Computed properties of Nb2PtPd3 (Pmm2)

The starting structure is a calculated one from the Open Quantum Materials Database.

Method
r2SCAN: meta-GGA DFT (VASP), gave the structure
HSE06: hybrid DFT (VASP), at the r2SCAN geometry
PBEsol: plane-wave DFT (VASP), relaxed for itself
PET-OMAD-S: machine-learned potential, relaxed for itself

Computing times, on virtual CPUs of a shared Intel Xeon server
Method | k-points | One run
r2SCAN (VASP) | 13×9×4 | 5.3 min on 1 CPU
PBEsol (VASP) | 13×9×4 | 3 min on 1 CPU
r2SCAN-L (VASP) | 13×9×4 | 4.1 min on 1 CPU
LAK (VASP) | 13×9×4 | 9 min on 1 CPU
HSE06 (VASP) | 12×8×4 | 36 min on 16 CPUs
PET-OMAD-S | n/a | under 1 s on 1 CPU
One run is the wall time to compute the 6-atom cell from scratch, at fixed geometry with those k-points, plus any analysis of its bands, orbitals and charges, which differs between methods. HSE06 (VASP) takes its exact exchange from every second k-point along each axis.

HSE06 tends to make a metal's bands too wide and its moments too large, so a GGA is often nearer to measurement. The density of states is a broadened average over interpolated bands, and can be 20% or more from the value at the Fermi level itself. The k-mesh alone can make changes of about 3% in the density of states, so its trend here is hardly resolved.

Structure
The crystal is orthorhombic (Pmm2). Its primitive cell in fractional coordinates:
a, b, c = 2.825, 3.938, 8.445 Å; α, β, γ = 90°, 90°, 90°
Nb 0 0 0.9994
Nb 0.5 0.5 0.4981
Pd 0 0 0.3346
Pd 0 0 0.6644
Pd 0.5 0.5 0.8293
Pt 0.5 0.5 0.1628

Stability
At 0 K, PET-OMAD-S finds no imaginary vibration in a supercell of 48 atoms.

Properties
Method | Formation energy (eV/atom) | Volume per atom (Å³) | Bulk modulus (GPa) | Density of states at E_F (states/eV per atom)
r2SCAN | −0.541 | 15.66 | n/a | 0.60
HSE06 | n/a | n/a | n/a | 0.46
PBEsol | −0.541 | 15.30 | n/a | 0.61
PET-OMAD-S | −0.540 | 15.33 | 212 | n/a

It has no band gap in r2SCAN, and the states at the Fermi level are mainly Nb d and Pd d. It has none in HSE06 either.